Relaxed structures: NaInO2

In NaInO2, every Na atom was replaced by Li, Rb or Cs. Each began in the structure of NaInO2, and the atoms and the lattice relaxed within its symmetry.

NaInO2 (R3m), relaxed in r2SCAN (VASP):
{"group": "R3m", "cell": {"a": 3.219, "c": 16.976}, "sites": [["In", "3a", 0, 0, 0.1716], ["Na", "3a", 0, 0, 0.0003], ["O", "3a", 0, 0, 0.5755], ["O", "3a", 0, 0, 0.7685]]}

NaInO2 (R3m), relaxed in PBEsol (VASP):
{"group": "R3m", "cell": {"a": 3.22, "c": 17.046}, "sites": [["In", "3a", 0, 0, 0.1717], ["Na", "3a", 0, 0, 0.0001], ["O", "3a", 0, 0, 0.5754], ["O", "3a", 0, 0, 0.7687]]}

LiInO2 (R3m), unstable to distortion according to a learned potential, relaxed in PBEsol (VASP):
{"group": "R3m", "cell": {"a": 3.153, "c": 15.986}, "sites": [["In", "3a", 0, 0, 0.828], ["Li", "3a", 0, 0, 0.0044], ["O", "3a", 0, 0, 0.2358], ["O", "3a", 0, 0, 0.4159]]}

LiInO2 (R3m), unstable to distortion according to a learned potential, relaxed in TM (VASP):
{"group": "R3m", "cell": {"a": 3.151, "c": 16.011}, "sites": [["In", "3a", 0, 0, 0.828], ["Li", "3a", 0, 0, 0.0041], ["O", "3a", 0, 0, 0.237], ["O", "3a", 0, 0, 0.415]]}

RbInO2 (R3m), relaxed in PBEsol (VASP):
{"group": "R3m", "cell": {"a": 3.331, "c": 19.321}, "sites": [["In", "3a", 0, 0, 0.8287], ["O", "3a", 0, 0, 0.2208], ["O", "3a", 0, 0, 0.4361], ["Rb", "3a", 0, 0, 0.9984]]}

RbInO2 (R3m), relaxed in TM (VASP):
{"group": "R3m", "cell": {"a": 3.335, "c": 19.458}, "sites": [["In", "3a", 0, 0, 0.1713], ["O", "3a", 0, 0, 0.5639], ["O", "3a", 0, 0, 0.7788], ["Rb", "3a", 0, 0, 0.0018]]}

CsInO2 (R3m), relaxed in PBEsol (VASP):
{"group": "R3m", "cell": {"a": 3.402, "c": 20.15}, "sites": [["Cs", "3a", 0, 0, 0.0014], ["In", "3a", 0, 0, 0.1712], ["O", "3a", 0, 0, 0.5601], ["O", "3a", 0, 0, 0.7833]]}

CsInO2 (R3m), relaxed in TM (VASP):
{"group": "R3m", "cell": {"a": 3.417, "c": 20.272}, "sites": [["Cs", "3a", 0, 0, 0.0016], ["In", "3a", 0, 0, 0.1712], ["O", "3a", 0, 0, 0.5599], ["O", "3a", 0, 0, 0.7831]]}
